Relaxed structures: Bi2BrICl4

Biaxial strain was applied to a sheet of Bi2BrICl4 in its plane. Positive strain is tensile. Only the atoms relaxed in the strained cells.

A sheet of Bi2BrICl4, +0.5% biaxial strain in its plane, relaxed in PBEsol (VASP):
8
Lattice="7.2583 0.0395 0 -3.5309 6.0907 0 0 0 16.3862" pbc="T T F"
I 4.931 4.051 6.296
Cl 1.404 2.185 6.707
Cl 1.098 6.049 6.691
Bi 3.669 2.045 8.207
Bi 0.065 4.054 8.207
Cl 5.937 2.268 9.7
Cl -0.859 6.071 9.741
Br 2.392 3.928 9.909

A sheet of Bi2BrICl4, +1% biaxial strain in its plane, relaxed in PBEsol (VASP):
8
Lattice="7.2944 0.0397 0 -3.5485 6.121 0 0 0 16.3862" pbc="T T F"
I 4.962 4.059 6.301
Cl 1.419 2.208 6.711
Cl 1.089 6.078 6.694
Bi 3.686 2.055 8.207
Bi 0.066 4.076 8.207
Cl 5.959 2.293 9.695
Cl -0.849 6.1 9.738
Br 2.398 3.934 9.905

A sheet of Bi2BrICl4, +1.5% biaxial strain in its plane, relaxed in PBEsol (VASP):
8
Lattice="7.3305 0.0399 0 -3.566 6.1513 0 0 0 16.3862" pbc="T T F"
I 4.992 4.068 6.307
Cl 1.434 2.233 6.714
Cl 1.078 6.108 6.695
Bi 3.703 2.064 8.207
Bi 0.067 4.097 8.207
Cl 5.98 2.319 9.69
Cl -0.837 6.128 9.736
Br 2.404 3.94 9.902
